Relaxed structures: InAlPSb

In InAlPSb, one P atom in 8 (next to 4 Al) was replaced by Si or S. All runs used one cell of 32 atoms, in which the atoms and the lattice relaxed.

Si substituting for P (next to 4 Al) in InAlPSb (P-4m2), 1 in 8, relaxed in PBEsol (VASP):
{"group": "I-4m2", "cell": {"a": 8.446, "c": 24.388}, "sites": [["Al", "8i", 0, 0.2503, 0.4486], ["Al", "8i", 0, 0.2519, 0.9484], ["In", "8i", 0, 0.2457, 0.6922], ["In", "8i", 0, 0.253, 0.1886], ["P", "2b", 0, 0, 0.5], ["P", "2c", 0, 0.5, 0.25], ["P", "2d", 0, 0.5, 0.75], ["P", "4e", 0, 0, 0.2466], ["P", "4f", 0, 0.5, 0.5004], ["Sb", "16j", 0.2455, 0.2493, 0.6168], ["Si", "2a", 0, 0, 0]]}

S substituting for P (next to 4 Al) in InAlPSb (P-4m2), 1 in 8, relaxed in PBEsol (VASP):
{"group": "I-4m2", "cell": {"a": 8.546, "c": 23.742}, "sites": [["Al", "8i", 0, 0.2488, 0.4483], ["Al", "8i", 0, 0.2566, 0.9498], ["In", "8i", 0, 0.2479, 0.1909], ["In", "8i", 0, 0.2526, 0.6888], ["P", "2b", 0, 0, 0.5], ["P", "2c", 0, 0.5, 0.25], ["P", "2d", 0, 0.5, 0.75], ["P", "4e", 0, 0, 0.2519], ["P", "4f", 0, 0.5, 0.0016], ["S", "2a", 0, 0, 0], ["Sb", "16j", 0.2475, 0.2482, 0.1155]]}
